Relaxed structures: Fe6SiGe2

One point defect at a time was put into Fe6SiGe2: Fe vacancy (4-fold site); Fe vacancy (13-fold site). The perfect cell has 27 atoms. Its lattice was held, and the atoms relaxed.

Fe6SiGe2 (P31m), spin-polarized, relaxed in r2SCAN:
{"group": "P31m", "cell": {"a": 6.448, "c": 3.038}, "sites": [["Fe", "3c", 0, 0.2622, 0.9999], ["Fe", "3c", 0, 0.6151, 0.5], ["Ge", "2b", "1/3", "2/3", 0.0002], ["Si", "1a", 0, 0, 0.4998]]}

Fe6SiGe2 (P31m), spin-polarized, relaxed in PBEsol:
{"group": "P31m", "cell": {"a": 6.445, "c": 2.93}, "sites": [["Fe", "3c", 0, 0.2694, 0.0002], ["Fe", "3c", 0, 0.6191, 0.4999], ["Ge", "2b", "1/3", "2/3", 0.9998], ["Si", "1a", 0, 0, 0.5003]]}

Fe6SiGe2 (started in P31m), spin-polarized, relaxed in r2SCAN+rVV10:
{"group": "P-62m", "cell": {"a": 6.433, "c": 3.023}, "sites": [["Fe", "3f", 0, 0.2627, 0], ["Fe", "3g", 0, 0.6151, 0.5], ["Ge", "2c", "1/3", "2/3", 0], ["Si", "1b", 0, 0, 0.5]]}

A neutral Fe vacancy (4-fold site) in Fe6SiGe2 (P31m), 27-atom cell, spin-polarized, relaxed in r2SCAN (doubtful: the result may have an error that comes from the set-up or the analysis):
26
Lattice="-3.2238 5.5838 3.0379 -3.2238 -5.5838 3.0379 6.4477 0 3.0379" pbc="T T T"
Si 0.193 0 1.391
Ge 3.171 -1.828 3.04
Fe -0.833 -1.459 2.984
Fe -0.833 1.459 2.984
Ge 3.171 1.828 3.04
Fe 1.673 0 3.059
Fe 1.156 -2.21 4.542
Fe -2.417 0 4.522
Fe 1.156 2.21 4.542
Fe -2.018 -3.316 4.584
Si 0.008 0 4.556
Fe 4.07 0 4.557
Fe -2.018 3.316 4.584
Fe 2.36 -4.111 6.085
Ge 3.184 -1.83 6.054
Ge -3.329 -1.726 6.09
Fe -0.86 -1.434 6.121
Fe 1.679 0 6.056
Fe -0.86 1.434 6.121
Ge -3.329 1.726 6.09
Ge 3.184 1.83 6.054
Fe 2.36 4.111 6.085
Fe 1.23 -2.228 7.582
Fe -2.366 0 7.638
Fe 1.23 2.228 7.582
Si 0.191 0 7.726

A neutral Fe vacancy (4-fold site) in Fe6SiGe2 (P31m), 27-atom cell, spin-polarized, relaxed in PBEsol (doubtful: the result may have an error that comes from the set-up or the analysis):
26
Lattice="-3.2226 5.5817 2.9304 -3.2226 -5.5817 2.9304 6.4452 0 2.9304" pbc="T T T"
Si 0.192 0 1.317
Ge 3.181 -1.853 2.943
Fe -0.837 -1.477 2.851
Fe -0.837 1.477 2.851
Ge 3.181 1.853 2.943
Fe 1.691 0 2.969
Fe -1.991 -3.385 4.419
Fe 1.164 -2.156 4.384
Fe -2.436 0 4.364
Si -0.046 0 4.397
Fe 4.039 0 4.394
Fe 1.164 2.156 4.384
Fe -1.991 3.385 4.419
Ge 3.206 -1.857 5.845
Fe 1.705 0 5.822
Ge 3.206 1.857 5.845
Fe 2.327 -4.082 5.865
Ge -3.304 -1.751 5.864
Fe -0.877 -1.455 5.938
Fe -0.877 1.455 5.938
Ge -3.304 1.751 5.864
Fe 2.327 4.082 5.865
Fe 1.24 -2.15 7.315
Fe 1.24 2.15 7.315
Fe -2.396 0 7.354
Si 0.187 0 7.475

A neutral Fe vacancy (4-fold site) in Fe6SiGe2 (P31m), 27-atom cell, spin-polarized, relaxed in r2SCAN+rVV10 (doubtful: the result may have an error that comes from the set-up or the analysis):
26
Lattice="-3.2166 5.5713 3.0228 -3.2166 -5.5713 3.0228 6.4331 0 3.0228" pbc="T T T"
Si 0.199 0 1.379
Ge 3.163 -1.824 3.026
Fe -0.83 -1.458 2.966
Fe 1.672 0 3.046
Fe -0.83 1.458 2.966
Ge 3.163 1.824 3.026
Fe 1.153 -2.206 4.519
Fe -2.413 0 4.5
Si 0.006 0 4.533
Fe 4.062 0 4.533
Fe 1.153 2.206 4.519
Fe -2.014 -3.305 4.563
Fe -2.014 3.305 4.563
Ge 3.179 -1.826 6.021
Fe 1.679 0 6.024
Ge 3.179 1.826 6.021
Fe 2.352 -4.098 6.054
Ge -3.326 -1.717 6.06
Fe -0.86 -1.431 6.094
Fe -0.86 1.431 6.094
Ge -3.326 1.717 6.06
Fe 2.352 4.098 6.054
Fe 1.229 -2.221 7.543
Fe 1.229 2.221 7.543
Fe -2.362 0 7.6
Si 0.196 0 7.694

A neutral Fe vacancy (13-fold site) in Fe6SiGe2 (P31m), 27-atom cell, spin-polarized, relaxed in r2SCAN (doubtful: the result may have an error that comes from the set-up or the analysis):
26
Lattice="-3.2238 5.5838 3.0379 -3.2238 -5.5838 3.0379 6.4477 0 3.0379" pbc="T T T"
Si 0.04 0 1.538
Ge -3.233 -1.837 3.046
Fe -0.84 -1.491 3.04
Fe -0.84 1.491 3.04
Ge -3.233 1.837 3.046
Ge 0.005 -3.797 3.12
Fe 1.674 0 3.098
Ge 0.005 3.797 3.12
Fe 1.273 -2.165 4.541
Fe 3.982 0 4.519
Fe 1.273 2.165 4.541
Fe -2.014 -3.402 4.565
Fe -2.471 0 4.6
Si -0.003 0 4.566
Fe -2.014 3.402 4.565
Ge 0.034 -3.807 5.971
Fe -0.829 -1.519 6.038
Fe -4.801 0 6.003
Fe -0.829 1.519 6.038
Ge 0.034 3.807 5.971
Fe 2.4 -4.104 6.121
Fe 1.671 0 6.104
Fe 2.4 4.104 6.121
Fe 1.206 -2.174 7.592
Si -0.092 0 7.578
Fe 1.206 2.174 7.592

A neutral Fe vacancy (13-fold site) in Fe6SiGe2 (P31m), 27-atom cell, spin-polarized, relaxed in PBEsol (doubtful: the result may have an error that comes from the set-up or the analysis):
26
Lattice="-3.2226 5.5817 2.9304 -3.2226 -5.5817 2.9304 6.4452 0 2.9304" pbc="T T T"
Si 0.022 0 1.486
Fe -0.858 -1.526 2.929
Fe -0.858 1.526 2.929
Fe 1.697 0 2.994
Fe -1.999 -3.448 4.41
Fe 1.244 -2.163 4.382
Fe -2.463 0 4.403
Si -0.024 0 4.41
Fe 3.996 0 4.4
Fe 1.244 2.163 4.382
Fe -1.999 3.448 4.41
Ge 0.041 -3.814 5.786
Fe -0.841 -1.554 5.839
Fe -4.779 0 5.788
Fe -0.841 1.554 5.839
Ge 0.041 3.814 5.786
Fe 2.387 -4.085 5.885
Ge 3.213 -1.856 5.869
Ge -3.209 -1.784 5.919
Fe 1.71 0 5.875
Ge -3.209 1.784 5.919
Ge 3.213 1.856 5.869
Fe 2.387 4.085 5.885
Fe 1.211 -2.151 7.322
Si -0.085 0 7.296
Fe 1.211 2.151 7.322

A neutral Fe vacancy (13-fold site) in Fe6SiGe2 (P31m), 27-atom cell, spin-polarized, relaxed in r2SCAN+rVV10 (doubtful: the result may have an error that comes from the set-up or the analysis):
26
Lattice="-3.2166 5.5713 3.0228 -3.2166 -5.5713 3.0228 6.4331 0 3.0228" pbc="T T T"
Si 0.036 0 1.53
Ge -3.225 -1.832 3.032
Fe -0.839 -1.491 3.025
Fe -0.839 1.491 3.025
Ge -3.225 1.832 3.032
Ge 0.006 -3.792 3.108
Fe 1.673 0 3.08
Ge 0.006 3.792 3.108
Fe -2.011 -3.395 4.543
Fe 1.273 -2.159 4.518
Si -0.004 0 4.543
Fe 3.971 0 4.499
Fe 1.273 2.159 4.518
Fe -2.011 3.395 4.543
Fe -2.467 0 4.576
Ge 0.036 -3.802 5.938
Ge 0.036 3.802 5.938
Fe -0.827 -1.52 6.008
Fe -4.789 0 5.973
Fe -0.827 1.52 6.008
Fe 2.394 -4.091 6.09
Fe 1.669 0 6.075
Fe 2.394 4.091 6.09
Si -0.096 0 7.54
Fe 1.203 -2.169 7.555
Fe 1.203 2.169 7.555
